Relaxed structures: SnMgGe2N4

Superlattices of SnMgGe2N4 and SnMgSi2N4 were built with (100) interfaces. Each has n planes of Ge and then n of Si, and n was varied. Indices refer to the conventional cell of the ordered crystal (Cm). Each stands free: its atoms and lattice relaxed, so the two kinds of layer share one in-plane lattice. The two pure crystals are given unstrained, in the same structure.

SnMgSiGeN4 (Cm), 1 + 1 superlattice, unstable to distortion according to a learned potential, relaxed in PBEsol (VASP):
{"group": "Cm", "cell": {"a": 8.764, "b": 5.477, "c": 5.021, "beta": 123.37}, "sites": [["Ge", "2a", 0.1144, 0.5, 0.1194], ["Mg", "2a", 0.1494, 0, 0.5864], ["N", "2a", 0.0946, 0.5, 0.7349], ["N", "2a", 0.3834, 0, 0.0464], ["N", "4b", 0.2589, 0.2514, 0.4043], ["Si", "2a", 0.3753, 0, 0.3799], ["Sn", "2a", 0.3652, 0.5, 0.8243]]}

SnMgSiGeN4 (Pm), 2 + 2 superlattice, unstable to distortion according to a learned potential, relaxed in PBEsol (VASP):
{"group": "Pm", "cell": {"a": 5.013, "b": 5.493, "c": 7.338, "beta": 91.53}, "sites": [["Ge", "1b", 0.0004, 0.5, 0.8816], ["Ge", "1b", 0.4976, 0.5, 0.1294], ["Mg", "1a", 0.4448, 0, 0.8384], ["Mg", "1b", 0.9298, 0.5, 0.3596], ["N", "1a", 0.1676, 0, 0.4066], ["N", "1a", 0.666, 0, 0.6029], ["N", "1b", 0.1366, 0.5, 0.1182], ["N", "1b", 0.6365, 0.5, 0.8961], ["N", "2c", 0.1435, 0.251, 0.7386], ["N", "2c", 0.6482, 0.2395, 0.2578], ["Si", "1a", 0.0084, 0, 0.6187], ["Si", "1a", 0.5137, 0, 0.3865], ["Sn", "1a", 0.9641, 0, 0.141], ["Sn", "1b", 0.4513, 0.5, 0.6282]]}

SnMgSi2N4 (Cm), unstable to distortion according to a learned potential, relaxed in PBEsol (VASP):
{"group": "Cm", "cell": {"a": 8.609, "b": 5.407, "c": 4.92, "beta": 123.38}, "sites": [["Mg", "2a", 0.1471, 0, 0.5888], ["N", "2a", 0.094, 0.5, 0.7516], ["N", "2a", 0.3947, 0, 0.0513], ["N", "4b", 0.2524, 0.2557, 0.3875], ["Si", "2a", 0.1172, 0.5, 0.1255], ["Si", "2a", 0.3753, 0, 0.3799], ["Sn", "2a", 0.3668, 0.5, 0.8279]]}
